Relaxed structures: Fe3Ge

The amount of Pt in Fe3Ge was varied, by putting it in place of one Fe atom (next to 8 Fe) in cells of 32, 16 and 8 atoms. In each cell the atoms and the lattice relaxed.

Fe3Ge (Fm-3m), spin-polarized, relaxed in HSEsol (our DFT code) (doubtful):
{"group": "Fm-3m", "cell": {"a": 5.806}, "sites": [["Fe", "4a", 0, 0, 0], ["Fe", "8c", 0.25, 0.25, 0.25], ["Ge", "4b", 0, 0, 0.5]]}

Pt substituting for Fe (next to 8 Fe) in Fe3Ge (Fm-3m), 4.17% Pt, spin-polarized, relaxed in PBEsol (our DFT code):
{"group": "Fm-3m", "cell": {"a": 11.326}, "sites": [["Fe", "4b", 0, 0, 0.5], ["Fe", "24d", 0, 0.25, 0.25], ["Fe", "32f", 0.1248, 0.1248, 0.3752], ["Fe", "32f", 0.1274, 0.1274, 0.1274], ["Ge", "8c", 0.25, 0.25, 0.25], ["Ge", "24e", 0, 0, 0.2519], ["Pt", "4a", 0, 0, 0]]}

Pt substituting for Fe (next to 8 Fe) in Fe3Ge (Fm-3m), 4.17% Pt, spin-polarized, relaxed in r2SCAN (VASP) (doubtful):
{"group": "Fm-3m", "cell": {"a": 11.571}, "sites": [["Fe", "4b", 0, 0, 0.5], ["Fe", "24d", 0, 0.25, 0.25], ["Fe", "32f", 0.125, 0.125, 0.375], ["Fe", "32f", 0.1277, 0.1277, 0.1277], ["Ge", "8c", 0.25, 0.25, 0.25], ["Ge", "24e", 0, 0, 0.2504], ["Pt", "4a", 0, 0, 0]]}

Pt substituting for Fe (next to 8 Fe) in Fe3Ge (Fm-3m), 8.33% Pt, spin-polarized, relaxed in PBEsol (our DFT code):
{"group": "Pm-3m", "cell": {"a": 5.698}, "sites": [["Fe", "3c", 0, 0.5, 0.5], ["Fe", "8g", 0.2546, 0.2546, 0.2546], ["Ge", "1b", 0.5, 0.5, 0.5], ["Ge", "3d", 0, 0, 0.5], ["Pt", "1a", 0, 0, 0]]}

Pt substituting for Fe (next to 8 Fe) in Fe3Ge (Fm-3m), 8.33% Pt, spin-polarized, relaxed in r2SCAN (VASP) (doubtful):
{"group": "Pm-3m", "cell": {"a": 5.82}, "sites": [["Fe", "3c", 0, 0.5, 0.5], ["Fe", "8g", 0.2552, 0.2552, 0.2552], ["Ge", "1b", 0.5, 0.5, 0.5], ["Ge", "3d", 0, 0, 0.5], ["Pt", "1a", 0, 0, 0]]}

Pt substituting for Fe (next to 8 Fe) in Fe3Ge (Fm-3m), 16.7% Pt, spin-polarized, relaxed in PBEsol (our DFT code):
8
Lattice="0 -2.554 -2.554 0 -2.554 2.554 -7.488 0 0" pbc="T T T"
Fe -5.52 -1.277 -1.277
Fe -1.968 -1.277 -1.277
Fe -3.744 -2.554 0
Ge 0 -2.554 0
Ge -3.744 0 0
Pt 0 0 0
Fe -5.52 -1.277 1.277
Fe -1.968 -1.277 1.277

Pt substituting for Fe (next to 8 Fe) in Fe3Ge (Fm-3m), 16.7% Pt, spin-polarized, relaxed in r2SCAN (VASP):
8
Lattice="0 -2.5621 -2.5621 0 -2.5621 2.5621 -7.9118 0 0" pbc="T T T"
Fe -5.856 -1.281 -1.281
Fe -2.056 -1.281 -1.281
Fe -3.956 -2.562 0
Ge 0 -2.562 0
Ge -3.956 0 0
Pt 0 0 0
Fe -5.856 -1.281 1.281
Fe -2.056 -1.281 1.281

Pt substituting for Fe (next to 8 Fe) in Fe3Ge (Fm-3m), 16.7% Pt, spin-polarized, relaxed in HSE06 (our DFT code) (doubtful):
8
Lattice="0 -2.5987 -2.5987 0 -2.5987 2.5987 -7.995 0 0" pbc="T T T"
Fe -5.927 -1.299 -1.299
Fe -2.068 -1.299 -1.299
Fe -3.997 -2.599 0
Ge 0 -2.599 0
Ge -3.997 0 0
Pt 0 0 0
Fe -5.927 -1.299 1.299
Fe -2.068 -1.299 1.299

Pt substituting for Fe (next to 8 Fe) in Fe3Ge (Fm-3m), 16.7% Pt, spin-polarized, relaxed in HSEsol (our DFT code) (doubtful):
8
Lattice="0 -2.5697 -2.5697 0 -2.5697 2.5697 -7.8854 0 0" pbc="T T T"
Fe -5.842 -1.285 -1.285
Fe -2.043 -1.285 -1.285
Fe -3.943 -2.57 0
Ge 0 -2.57 0
Ge -3.943 0 0
Pt 0 0 0
Fe -5.842 -1.285 1.285
Fe -2.043 -1.285 1.285
